Relaxed structures: Ni3Pb2Se2

The amount of Ga in Ni3Pb2Se2 was varied, by putting it in place of one Pb atom (8-fold site) in cells of 28 and 14 atoms. In each cell the atoms and the lattice relaxed.

Ga substituting for Pb (8-fold site) in Ni3Pb2Se2 (R-3m), 12.5% Ga, relaxed in PBEsol (VASP):
{"group": "R-3m", "cell": {"a": 10.977, "c": 14.379}, "sites": [["Ga", "3b", 0, 0, 0.5], ["Ni", "18g", 0, 0.2337, 0.5], ["Ni", "18h", 0.0846, 0.1691, 0.1644], ["Pb", "3a", 0, 0, 0], ["Pb", "9d", 0, 0.5, 0.5], ["Pb", "9e", 0, 0.5, 0], ["Se", "6c", 0, 0, 0.2783], ["Se", "18h", 0.0036, 0.5018, 0.2819]]}

Ga substituting for Pb (8-fold site) in Ni3Pb2Se2 (R-3m), 25% Ga, spin-polarized, relaxed in PBEsol (VASP):
{"group": "R-3m", "cell": {"a": 5.398, "c": 29.015}, "sites": [["Ga", "3a", 0, 0, 0], ["Ni", "9d", 0, 0.5, 0.5], ["Ni", "9e", 0, 0.5, 0], ["Pb", "3b", 0, 0, 0.5], ["Pb", "6c", 0, 0, 0.2507], ["Se", "6c", 0, 0, 0.1082], ["Se", "6c", 0, 0, 0.3908]]}
